Relaxed structures: Na4TeO5

Biaxial strain was applied to Na4TeO5 in the (100) plane. Positive strain is tensile. The atoms and the rest of the lattice relaxed, so that the only stress is the imposed one.

Na4TeO5 (P-1), -1.2% biaxial strain in the (100) plane, relaxed in PBE (VASP):
{"group": "P-1", "cell": {"a": 5.746, "b": 5.788, "c": 8.529, "alpha": 101.41, "beta": 108.68, "gamma": 102.2}, "sites": [["Na", "1b", 0, 0, 0.5], ["Na", "1c", 0, 0.5, 0], ["Na", "2i", 0.2029, 0.5835, 0.6962], ["Na", "2i", 0.3963, 0.7025, 0.4001], ["Na", "2i", 0.4158, 0.2107, 0.9], ["O", "2i", 0.0179, 0.8079, 0.2413], ["O", "2i", 0.1565, 0.8851, 0.9617], ["O", "2i", 0.176, 0.3117, 0.4034], ["O", "2i", 0.3675, 0.3936, 0.1535], ["O", "2i", 0.4758, 0.9443, 0.6855], ["Te", "2i", 0.1975, 0.1041, 0.2037]]}

Na4TeO5 (P-1), -2.4% biaxial strain in the (100) plane, relaxed in PBE (VASP):
{"group": "P-1", "cell": {"a": 5.676, "b": 5.804, "c": 8.425, "alpha": 101.22, "beta": 108.68, "gamma": 101.89}, "sites": [["Na", "1b", 0, 0, 0.5], ["Na", "1c", 0, 0.5, 0], ["Na", "2i", 0.2015, 0.5806, 0.6944], ["Na", "2i", 0.3963, 0.7012, 0.3996], ["Na", "2i", 0.4172, 0.2116, 0.8998], ["O", "2i", 0.0198, 0.8087, 0.2426], ["O", "2i", 0.159, 0.8853, 0.9615], ["O", "2i", 0.1773, 0.3118, 0.4058], ["O", "2i", 0.3674, 0.3927, 0.1527], ["O", "2i", 0.4706, 0.9433, 0.6834], ["Te", "2i", 0.1987, 0.1043, 0.2046]]}

Na4TeO5 (P-1), -3.6% biaxial strain in the (100) plane, relaxed in PBE (VASP):
{"group": "P-1", "cell": {"a": 5.606, "b": 5.823, "c": 8.322, "alpha": 100.98, "beta": 108.68, "gamma": 101.63}, "sites": [["Na", "1b", 0, 0, 0.5], ["Na", "1c", 0, 0.5, 0], ["Na", "2i", 0.1999, 0.5779, 0.693], ["Na", "2i", 0.3961, 0.6998, 0.3989], ["Na", "2i", 0.4184, 0.2125, 0.8992], ["O", "2i", 0.0216, 0.8092, 0.2436], ["O", "2i", 0.1615, 0.8857, 0.9613], ["O", "2i", 0.1786, 0.3116, 0.4079], ["O", "2i", 0.3674, 0.3919, 0.1518], ["O", "2i", 0.4652, 0.9423, 0.6812], ["Te", "2i", 0.2001, 0.1043, 0.2053]]}

Na4TeO5 (P-1), -3.6% biaxial strain in the (100) plane, other dimensions held, relaxed in PBE (VASP):
{"group": "P-1", "cell": {"a": 5.606, "b": 5.747, "c": 8.322, "alpha": 101.16, "beta": 108.68, "gamma": 102.16}, "sites": [["Na", "1b", 0, 0, 0.5], ["Na", "1c", 0, 0.5, 0], ["Na", "2i", 0.1971, 0.5746, 0.6931], ["Na", "2i", 0.3973, 0.7016, 0.3995], ["Na", "2i", 0.4201, 0.215, 0.8996], ["O", "2i", 0.0196, 0.8056, 0.2429], ["O", "2i", 0.161, 0.8853, 0.9608], ["O", "2i", 0.1799, 0.3136, 0.4086], ["O", "2i", 0.3701, 0.3964, 0.1527], ["O", "2i", 0.4646, 0.9412, 0.6814], ["Te", "2i", 0.2008, 0.105, 0.2054]]}
